CoPt (Imm2)

CoPt was modelled from NiPt (Imm2; itself made from Pt by substitution) by replacing Ni by Co.

Method
PBEsol: plane-wave DFT (VASP), gave the structure
MACE-MPA-0: machine-learned potential, relaxed for itself
rSCAN: meta-GGA DFT (VASP), at the PBEsol geometry

Computing times, on virtual CPUs of a shared server
Method | k-points | One run
PBEsol (VASP) | 10×10×10 | 3.5 min on 8 CPUs
rSCAN (VASP) | 10×10×10 | 15 min on 12 CPUs
MACE-MPA-0 | n/a | under 1 s on 1 CPU
One run is the wall time to compute the 8-atom cell from scratch, at fixed geometry with those k-points, plus any analysis of its bands, orbitals and charges, which differs between methods.

The density of states is a broadened average over interpolated bands, and can be 20% or more from the value at the Fermi level itself. The spins were started parallel, and another order may lie lower.

Structure
The crystal is orthorhombic (Imm2). Its primitive cell in POSCAR format:
CoPt
1.0
0 -3.764 0
-3.7158 0 0
1.8579 -1.882 -7.3968
Co Pt
4 4
Direct
0.0061 0.9939 0.9877
0.3782 0.1218 0.2436
0.1201 0.3799 0.7598
0.6221 0.8779 0.7559
0.5052 0.4948 0.9896
0.2452 0.7548 0.5096
0.8795 0.6205 0.2411
0.7436 0.2564 0.5127

Properties
Property | PBEsol | MACE-MPA-0 | rSCAN
Formation energy (eV/atom) | −0.059 | −0.074 | n/a
Spin moment per atom (μB) | 1.09 | n/a | 1.16
Volume per atom (Å³) | 12.93 | 13.55 | n/a
Bulk modulus (GPa) | n/a | 239 | n/a
Density of states at E_F (states/eV per atom) | 1.08 | n/a | 0.67

It has no band gap in PBEsol, and the states at the Fermi level are mainly Co d and Pt d.

Stability
At 0 K, MACE-MPA-0 finds no imaginary vibration in a supercell of 32 atoms.